LaFeTlO4 (Cmme)

The starting structure is that of NaLaTiO4 (P4/nmm), with Ti replaced by Fe, and Na replaced by Tl.

VASP relaxed the atoms and the lattice in PBE+U, with PBE PAW potentials (O, Fe_pv, La, Tl_d), a 520 eV cutoff, Gaussian smearing of 0.05 eV, U = 5.3 eV on Fe d and 4×4×2 k-points along the computed cell's own vectors. r2SCAN was run once at that geometry, with no U, from the same starting spins. The spins are collinear and spin–orbit coupling is left out, so no moment has an orbital part. An atom's moment is the part within a sphere round it, so the atoms' moments needn't add up to the cell's. In a test, such moments on V to Ni lay typically 0.2 to 0.4 μB from measured ordered moments. In a test, a search of spin orders like the one below ended with antiparallel spins for three in four known antiferromagnets, and with parallel ones for seven in eight ferromagnets.

Computing times, on virtual CPUs of a shared server
Method | k-points | Work | Runs | Total CPU time
PBE+U (VASP) | 4×4×2 | 1 cell of 28 atoms, relaxed | 14 | 15 h
r2SCAN (VASP) | 4×4×2 | 1 cell of 28 atoms, fixed geometry | 1 | 3.1 h
A total includes any relaxation, mostly from another method's geometry, and further runs for band edges, spin states, other properties or references, whose cells and meshes can differ.

A machine-learned potential finds that the relaxed structure, once disturbed, distorts and gains about 33 meV per atom or more. The relaxed crystal lies within 0.1 Å of the higher symmetry P4/nmm. In a test of crystals so near a higher symmetry, about one in twenty had stopped over 1 meV per atom short of its minimum. In a metal, r2SCAN tends to overstate moments. The PBE+U formation energy is against the pure elements, each relaxed by the same method but with no U on Fe. It includes the fitted corrections of Wang et al. (2021) that the Materials Project uses: −0.687 eV for each O and −2.256 eV for each Fe. In a test on known compounds, such values lay typically 0.05 eV per atom from measured enthalpies, and over 0.18 in one case of ten. It doesn't show whether the crystal is stable against other compounds.

The crystal is orthorhombic (Cmme). Its 28-atom cell in extended XYZ format, in Å:
28
Lattice="-3.8712 -3.8712 0 -3.8822 3.8822 0 0 0 -13.2046" pbc="T T T"
O -3.874 -1.933 -0.932
O -5.815 0.008 -12.273
O -3.874 -1.933 -5.343
O -5.815 0.008 -7.861
O 0 0 -10.169
O -1.936 -1.936 -10.169
O 0 0 -3.035
O -1.936 -1.936 -3.035
O -3.879 1.944 -0.932
O -1.938 0.003 -12.273
O -3.879 1.944 -5.343
O -1.938 0.003 -7.861
O -3.877 0.006 -10.169
O -1.941 1.941 -10.169
O -3.877 0.006 -3.035
O -1.941 1.941 -3.035
Fe -5.815 0.008 -9.885
Fe -3.874 -1.933 -3.32
Fe -1.938 0.003 -9.885
Fe -3.879 1.944 -3.32
La -3.874 -1.933 -11.772
La -5.815 0.008 -1.432
La -3.879 1.944 -11.772
La -1.938 0.003 -1.432
Tl -5.815 0.008 -5.329
Tl -3.874 -1.933 -7.875
Tl -1.938 0.003 -5.329
Tl -3.879 1.944 -7.875

Spin moments in μB, in the same order of atoms:
PBE+U: 0.06 0.06 −0.02 −0.02 0.00 0.00 0.00 0.00 −0.06 −0.06 0.02 0.02 0.00 0.00 0.00 0.00 4.16 4.16 −4.16 −4.16 0.01 0.01 −0.01 −0.01 −0.05 −0.05 0.05 0.05
r2SCAN: 0.06 0.06 0.02 0.02 0.00 0.00 0.00 0.00 −0.06 −0.06 −0.02 −0.02 0.00 0.00 0.00 0.00 3.81 3.81 −3.81 −3.81 0.01 0.01 −0.01 −0.01 −0.04 −0.04 0.04 0.04

Property | Method and value
Net spin moment of the 28-atom cell | PBE+U gives 0.00 μB, r2SCAN gives 0.00 μB
Formation energy | PBE+U gives −2.184 eV/atom
Volume | PBE+U gives 14.17 Å³ per atom

In PBE+U the state given has antiparallel spins that cancel, and no gap or one of under 0.1 eV. Its spins started with sizes of 5 μB on Fe. The cell was doubled to hold this order. The crystal was first relaxed from a start with parallel spins, and two other patterns of signs were then tried at that geometry. The lower lay 6 meV per atom of Fe below the first state, so it was relaxed in its turn and is the one given. The first had parallel spins, with a net moment of 17.78 μB for this cell. So small a difference leaves the true order open. The relaxation kept the symmetry of the atoms and their starting spins. Any distortions of under 0.02 Å were then averaged out. The crystal started in the space group P4/nmm and ended in Cmme. That change may belong to this one state at 0 K, and need not be seen in a sample.